Relaxed structures: ZnS

In ZnS, one S atom in 15 (site 4 of 5) was replaced by P, Cl or I. All runs used one cell of 30 atoms, in which the atoms and the lattice relaxed.

P substituting for S (site 4 of 5) in ZnS (Cm), 1 in 15, relaxed in PBE:
30
Lattice="-5.7653 -3.3286 0.0008 -0.0005 -6.6563 0.0004 1.92 1.1085 15.7875" pbc="T T T"
Zn -3.844 -6.662 0.003
Zn -0.005 -6.654 0.003
Zn -1.918 -3.326 0.001
S -1.925 -5.545 0.796
S -3.843 -2.223 0.796
S 0.002 -2.218 0.796
Zn -1.924 -5.544 3.155
Zn -3.842 -2.222 3.155
Zn -0.004 -2.221 3.155
S -3.845 -6.658 3.943
S -0.001 0 3.942
S -1.923 -3.329 3.956
Zn -3.846 -6.657 6.299
Zn -1.924 -3.329 6.32
Zn -0.002 -0.001 6.298
S -1.924 -7.757 7.09
S -3.854 -4.444 7.091
S 0.007 -4.443 7.09
Zn -3.811 -4.419 9.467
Zn -0.034 -4.418 9.465
Zn -1.922 -1.149 9.465
S -3.845 -6.658 10.263
S -0.002 -6.656 10.263
P -1.923 -3.329 10.29
Zn -3.844 -6.657 12.637
Zn -1.923 -3.329 12.603
Zn 0 0 12.636
S -3.849 -8.872 13.443
S -1.922 -5.553 13.443
S 0.005 -2.216 13.441

Cl substituting for S (site 4 of 5) in ZnS (Cm), 1 in 15, relaxed in PBE:
30
Lattice="-5.8233 -3.3621 0.0001 -0.0004 -6.7235 0.0001 1.9408 1.1205 15.8936" pbc="T T T"
Zn -3.883 -6.733 0.038
Zn -0.008 -6.719 0.038
Zn -1.934 -3.357 0.034
S -1.946 -5.599 0.797
S -3.881 -2.247 0.797
S 0.002 -2.24 0.797
Zn -1.943 -5.599 3.172
Zn -3.88 -2.244 3.172
Zn -0.003 -2.243 3.172
S -3.883 -6.725 3.948
S -0.001 0 3.948
S -1.942 -3.362 3.968
Zn -3.883 -6.724 6.301
Zn -1.942 -3.362 6.329
Zn -0.001 0 6.301
S -1.942 -7.841 7.113
S -3.886 -4.485 7.113
S 0.002 -4.485 7.113
Zn -1.942 -7.659 9.441
Zn -4.041 -4.574 9.442
Zn 0.16 -4.576 9.441
Cl -1.942 -3.362 10.346
S -3.883 -6.724 10.363
S 0 0 10.363
Zn -3.881 -6.723 12.759
Zn 0.001 0.001 12.759
Zn -1.94 -3.361 12.97
S -3.895 -8.956 13.538
S -1.94 -5.618 13.538
S 0.015 -2.233 13.535

I substituting for S (site 4 of 5) in ZnS (Cm), 1 in 15, relaxed in PBE:
30
Lattice="-5.8587 -3.3825 -0.0005 -0.0002 -6.7646 -0.0002 1.9539 1.1281 16.0466" pbc="T T T"
Zn -3.906 -6.785 0.077
Zn -0.018 -6.754 0.077
Zn -1.935 -3.372 0.07
S -1.962 -5.629 0.824
S -3.903 -2.267 0.824
S 0.006 -2.251 0.824
Zn -1.954 -5.625 3.2
Zn -3.896 -2.262 3.2
Zn -0.009 -2.26 3.201
S -3.906 -6.766 3.956
S -0.001 -6.764 3.956
S -1.952 -3.382 4.009
Zn -3.906 -6.765 6.299
Zn -0.001 0 6.3
Zn -1.953 -3.382 6.385
S -1.953 -7.861 7.128
S -3.934 -4.526 7.127
S 0.026 -4.526 7.128
Zn -1.953 -7.536 9.43
Zn -4.213 -4.687 9.43
Zn 0.308 -4.688 9.43
S -3.906 -6.765 10.459
I -1.953 -3.383 10.461
S 0 0 10.46
Zn -3.902 -6.764 12.928
Zn 0.002 -6.762 12.928
Zn -1.951 -3.381 13.312
S -3.934 -9 13.721
S -1.951 -5.671 13.721
S 0.034 -2.235 13.718
